Relaxed structures: Ba2MgP2

In Ba2MgP2, one P atom in 12 was replaced by O or S. All runs used one cell of 30 atoms, in which the atoms and the lattice relaxed.

Ba2MgP2 (Ibam), relaxed in r2SCAN:
{"group": "Ibam", "cell": {"a": 7.061, "b": 13.127, "c": 6.491}, "sites": [["Ba", "8j", 0.1729, 0.1434, 0.5], ["Mg", "4b", 0, 0.5, 0.25], ["P", "8j", 0.2092, 0.3925, 0.5]]}

Ba2MgP2 (Ibam), relaxed in r2SCAN+D3(BJ)-ATM:
{"group": "Ibam", "cell": {"a": 7.024, "b": 13.071, "c": 6.457}, "sites": [["Ba", "8j", 0.1724, 0.1436, 0.5], ["Mg", "4b", 0, 0.5, 0.25], ["P", "8j", 0.2094, 0.3922, 0.5]]}

Ba2MgP2 (Ibam), relaxed in HSE06:
{"group": "Ibam", "cell": {"a": 7.048, "b": 13.084, "c": 6.48}, "sites": [["Ba", "8j", 0.174, 0.143, 0.5], ["Mg", "4b", 0, 0.5, 0.25], ["P", "8j", 0.2099, 0.3922, 0.5]]}

O substituting for P in Ba2MgP2 (Ibam), 1 in 12, relaxed in r2SCAN:
30
Lattice="3.4106 6.4886 3.2642 3.5814 -6.5627 3.2261 6.8894 -0.1305 -12.8673" pbc="T T T"
Mg 7.043 -0.087 -11.151
O 8.299 0.68 -9.752
Ba 9.146 -2.126 -9.687
Mg 7.164 0.004 -8.2
P 8.494 -1.444 -6.473
P 5.724 1.449 -6.54
Ba 8.149 -4.772 -6.362
Ba 11.665 -2.013 -6.297
P 12.477 1.203 -6.287
P 8.901 5.05 -6.348
Ba 9.195 1.846 -6.138
Mg 6.984 -0.107 -4.827
Ba 4.763 1.836 -3.254
Ba 5.875 -4.722 -3.194
P 5.523 -1.475 -3.217
Ba 8.127 4.658 -3.191
Ba 9.239 -1.895 -3.141
P 8.344 1.387 -3.139
Mg 6.914 -0.071 -1.522
Ba 2.241 1.858 -0.172
P 5.082 -5.204 0.005
Ba 4.615 -1.995 -0.031
P 1.342 -1.519 -0.006
Ba 5.678 4.573 0.045
P 8.396 -1.479 0.068
P 5.393 1.317 0.094
Mg 6.91 -0.05 1.686
Ba 4.173 1.556 3.233
P 5.432 -1.472 3.296
Mg 6.935 -0.055 4.847

O substituting for P in Ba2MgP2 (Ibam), 1 in 12, relaxed in PBEsol (doubtful: it relaxed to a cell whose proportions differ from the given one's by over 8%):
30
Lattice="3.3706 6.3872 3.2272 3.5567 -6.4673 3.1857 6.8165 -0.1414 -12.7042" pbc="T T T"
Mg 6.967 -0.075 -11.024
Ba 9.041 -2.12 -9.571
O 8.252 0.706 -9.644
Mg 7.104 0.019 -8.094
P 8.439 -1.442 -6.394
P 5.659 1.442 -6.448
Ba 8.062 -4.711 -6.271
P 8.798 4.965 -6.258
Ba 11.56 -2.042 -6.215
P 12.307 1.165 -6.209
Ba 9.111 1.806 -6.043
Mg 6.919 -0.125 -4.76
Ba 5.85 -4.671 -3.151
P 5.448 -1.481 -3.168
Ba 4.722 1.794 -3.212
Ba 9.166 -1.861 -3.093
P 8.271 1.374 -3.086
Ba 8.038 4.587 -3.143
Mg 6.846 -0.084 -1.489
Ba 2.228 1.824 -0.176
P 5.077 -5.128 -0.001
Ba 4.551 -1.977 -0.033
P 1.326 -1.518 -0.014
Ba 5.619 4.497 0.048
P 8.344 -1.481 0.077
P 5.311 1.294 0.099
Mg 6.839 -0.057 1.67
Ba 4.092 1.508 3.198
P 5.348 -1.477 3.253
Mg 6.858 -0.056 4.781

O substituting for P in Ba2MgP2 (Ibam), 1 in 12, relaxed in r2SCAN+D3(BJ)-ATM:
30
Lattice="3.3939 6.4464 3.2454 3.5727 -6.5229 3.2041 6.8611 -0.1377 -12.7832" pbc="T T T"
Mg 7.003 -0.083 -11.085
O 8.255 0.719 -9.699
Ba 9.109 -2.123 -9.628
Mg 7.134 0.012 -8.151
P 5.699 1.444 -6.498
P 8.47 -1.437 -6.438
Ba 8.113 -4.741 -6.324
Ba 11.623 -2.064 -6.26
P 12.416 1.184 -6.252
P 8.865 5.012 -6.303
Ba 9.172 1.825 -6.106
Mg 6.959 -0.109 -4.798
Ba 5.869 -4.697 -3.173
P 5.502 -1.474 -3.196
Ba 4.737 1.82 -3.229
Ba 8.084 4.623 -3.168
Ba 9.212 -1.882 -3.122
P 8.312 1.378 -3.117
Mg 6.887 -0.076 -1.509
Ba 2.237 1.84 -0.149
P 5.072 -5.178 0.008
Ba 4.593 -1.992 -0.025
P 1.333 -1.521 -0.001
Ba 5.661 4.537 0.049
P 8.369 -1.478 0.07
P 5.372 1.305 0.098
Mg 6.886 -0.057 1.679
Ba 4.155 1.542 3.224
P 5.408 -1.477 3.277
Mg 6.907 -0.063 4.821

O substituting for P in Ba2MgP2 (Ibam), 1 in 12, relaxed in HSE06:
30
Lattice="3.4014 6.476 3.2579 3.5624 -6.5503 3.2303 6.8765 -0.1149 -12.8792" pbc="T T T"
Mg 7.041 -0.065 -11.154
Ba 9.117 -2.101 -9.696
O 8.288 0.672 -9.744
Mg 7.148 0.005 -8.205
P 8.471 -1.443 -6.472
P 5.702 1.449 -6.545
Ba 8.127 -4.759 -6.361
P 8.877 5.043 -6.37
Ba 11.645 -1.954 -6.31
P 12.441 1.226 -6.297
Ba 9.157 1.846 -6.141
Mg 6.961 -0.106 -4.83
Ba 4.762 1.834 -3.257
Ba 5.83 -4.708 -3.197
Ba 9.203 -1.888 -3.153
P 5.495 -1.471 -3.221
Ba 8.113 4.663 -3.208
P 8.321 1.391 -3.144
Mg 6.892 -0.073 -1.53
Ba 2.23 1.856 -0.198
P 5.061 -5.183 -0.003
Ba 4.603 -1.975 -0.031
P 1.34 -1.509 -0.009
Ba 5.649 4.575 0.037
P 8.373 -1.479 0.062
P 5.376 1.325 0.086
Mg 6.887 -0.05 1.677
Ba 4.178 1.558 3.22
P 5.409 -1.47 3.29
Mg 6.909 -0.046 4.838

S substituting for P in Ba2MgP2 (Ibam), 1 in 12, relaxed in r2SCAN:
30
Lattice="3.5134 6.5429 3.2384 3.5396 -6.5563 3.2367 7.0314 -0.0159 -12.9265" pbc="T T T"
Mg 7.007 -0.049 -11.335
Ba 9.335 -1.942 -9.705
S 8.492 1.358 -9.705
Mg 7.022 -0.056 -8.057
Ba 11.772 -1.911 -6.467
P 8.548 -1.41 -6.494
P 5.633 1.439 -6.502
P 9.107 5.127 -6.458
Ba 8.215 -4.689 -6.437
P 12.628 1.391 -6.419
Ba 9.338 1.866 -6.399
Mg 7.047 -0.022 -4.853
Ba 5.838 -4.68 -3.212
Ba 9.351 -1.862 -3.212
P 5.584 -1.421 -3.24
P 8.503 1.418 -3.234
Ba 4.751 1.869 -3.247
Ba 8.216 4.663 -3.201
Mg 7.039 0.001 -1.606
Ba 2.313 1.876 -0.065
P 4.99 -5.137 0.015
Ba 4.748 -1.877 -0.007
P 1.469 -1.416 0.026
P 8.507 -1.428 0.008
P 5.568 1.411 0.024
Ba 5.824 4.668 0.013
Mg 7.047 -0.027 1.63
Ba 4.769 1.852 3.231
P 5.555 -1.429 3.268
Mg 7.05 -0.023 4.866

S substituting for P in Ba2MgP2 (Ibam), 1 in 12, relaxed in PBEsol (doubtful: it relaxed to a cell whose proportions differ from the given one's by over 8%):
30
Lattice="3.4817 6.4463 3.1957 3.5122 -6.4619 3.194 6.9697 -0.018 -12.7529" pbc="T T T"
Mg 6.948 -0.047 -11.18
Ba 9.262 -1.909 -9.575
S 8.447 1.35 -9.575
Mg 6.964 -0.055 -7.951
Ba 11.668 -1.892 -6.376
P 8.499 -1.404 -6.406
P 5.565 1.433 -6.413
P 9 5.037 -6.37
Ba 8.137 -4.628 -6.349
P 12.494 1.378 -6.332
Ba 9.265 1.83 -6.313
Mg 6.985 -0.026 -4.787
Ba 5.804 -4.621 -3.169
Ba 9.28 -1.829 -3.166
P 5.513 -1.416 -3.194
P 8.45 1.409 -3.19
Ba 4.702 1.834 -3.203
Ba 8.136 4.599 -3.158
Mg 6.978 0.001 -1.582
Ba 2.3 1.842 -0.064
P 4.975 -5.052 0.014
Ba 4.698 -1.848 -0.008
P 1.478 -1.409 0.024
P 8.458 -1.422 0.009
P 5.495 1.401 0.026
Ba 5.781 4.603 0.013
Mg 6.987 -0.029 1.609
P 5.483 -1.422 3.225
Ba 4.713 1.815 3.189
Mg 6.989 -0.026 4.801

S substituting for P in Ba2MgP2 (Ibam), 1 in 12, relaxed in r2SCAN+D3(BJ)-ATM:
30
Lattice="3.495 6.513 3.2209 3.5234 -6.5275 3.2191 6.9966 -0.0172 -12.8562" pbc="T T T"
Mg 6.973 -0.05 -11.272
Ba 9.293 -1.935 -9.653
S 8.452 1.353 -9.652
Mg 6.988 -0.057 -8.014
P 8.508 -1.408 -6.458
P 5.605 1.436 -6.466
Ba 8.173 -4.667 -6.403
Ba 11.712 -1.91 -6.43
P 12.564 1.386 -6.384
Ba 9.297 1.857 -6.367
P 9.058 5.099 -6.423
Mg 7.012 -0.022 -4.827
Ba 5.818 -4.659 -3.195
Ba 9.311 -1.855 -3.194
P 5.555 -1.419 -3.223
P 8.463 1.414 -3.216
Ba 4.722 1.861 -3.229
Ba 8.171 4.64 -3.184
Mg 7.004 0.001 -1.597
Ba 2.304 1.868 -0.062
P 4.97 -5.113 0.014
Ba 4.72 -1.872 -0.007
P 1.462 -1.414 0.025
P 8.466 -1.426 0.009
P 5.537 1.407 0.024
Ba 5.798 4.644 0.013
Mg 7.012 -0.027 1.622
Ba 4.737 1.843 3.216
P 5.527 -1.426 3.25
Mg 7.015 -0.024 4.84

S substituting for P in Ba2MgP2 (Ibam), 1 in 12, relaxed in HSE06:
30
Lattice="3.5025 6.5231 3.2338 3.5258 -6.5355 3.2335 7.0198 -0.0129 -12.9251" pbc="T T T"
Mg 6.997 -0.039 -11.333
Ba 9.306 -1.931 -9.707
S 8.482 1.363 -9.703
Mg 7.007 -0.055 -8.058
Ba 11.749 -1.893 -6.47
P 8.533 -1.408 -6.495
P 5.616 1.439 -6.505
P 9.083 5.111 -6.466
Ba 8.195 -4.679 -6.436
P 12.59 1.394 -6.427
Ba 9.304 1.858 -6.4
Mg 7.028 -0.021 -4.856
Ba 5.809 -4.669 -3.214
Ba 9.315 -1.851 -3.216
P 5.566 -1.421 -3.245
P 8.483 1.42 -3.237
Ba 4.751 1.86 -3.248
Ba 8.202 4.657 -3.205
Mg 7.02 0.001 -1.61
Ba 2.304 1.866 -0.074
P 4.977 -5.117 0.014
Ba 4.744 -1.865 -0.009
P 1.47 -1.412 0.029
P 8.486 -1.428 0.004
P 5.549 1.413 0.018
Ba 5.802 4.661 0.007
Mg 7.026 -0.027 1.625
Ba 4.77 1.845 3.226
P 5.531 -1.427 3.262
Mg 7.027 -0.025 4.86
